Relaxed structures: NaBiZrTiO6

In NaBiZrTiO6, every Na atom was replaced by Li or K. Each began in the structure of NaBiZrTiO6, and the atoms and the lattice relaxed within its symmetry.

NaBiZrTiO6 (Cm), relaxed in r2SCAN (VASP):
{"group": "Cm", "cell": {"a": 10.887, "b": 5.597, "c": 5.674, "beta": 113.02}, "sites": [["Bi", "2a", 0.0055, 0, 0.9992], ["Na", "2a", 0.4794, 0, 0.442], ["O", "2a", 0.181, 0, 0.9009], ["O", "2a", 0.3237, 0.5, 0.1533], ["O", "4b", 0.1268, 0.2561, 0.3486], ["O", "4b", 0.3774, 0.2566, 0.6459], ["Ti", "2a", 0.2686, 0.5, 0.3988], ["Zr", "2a", 0.2334, 0, 0.6167]]}

LiBiZrTiO6 (Cm), relaxed in r2SCAN (VASP):
{"group": "Cm", "cell": {"a": 10.36, "b": 5.585, "c": 5.377, "beta": 111.42}, "sites": [["Bi", "2a", 0.4983, 0.5, 0.001], ["Li", "2a", 0.0007, 0.5, 0.5167], ["O", "2a", 0.2108, 0, 0.914], ["O", "2a", 0.2978, 0.5, 0.0537], ["O", "4b", 0.1136, 0.2459, 0.3797], ["O", "4b", 0.383, 0.2386, 0.6308], ["Ti", "2a", 0.2381, 0, 0.618], ["Zr", "2a", 0.2612, 0.5, 0.3756]]}

KBiZrTiO6 (Cm), relaxed in r2SCAN (VASP):
{"group": "Cm", "cell": {"a": 11.011, "b": 5.629, "c": 5.996, "beta": 114.09}, "sites": [["Bi", "2a", 0.0124, 0, 0.0012], ["K", "2a", 0.4247, 0, 0.3048], ["O", "2a", 0.1718, 0, 0.8772], ["O", "2a", 0.3568, 0.5, 0.2326], ["O", "4b", 0.1404, 0.2508, 0.3379], ["O", "4b", 0.3734, 0.2585, 0.6832], ["Ti", "2a", 0.2767, 0.5, 0.4277], ["Zr", "2a", 0.2301, 0, 0.6143]]}
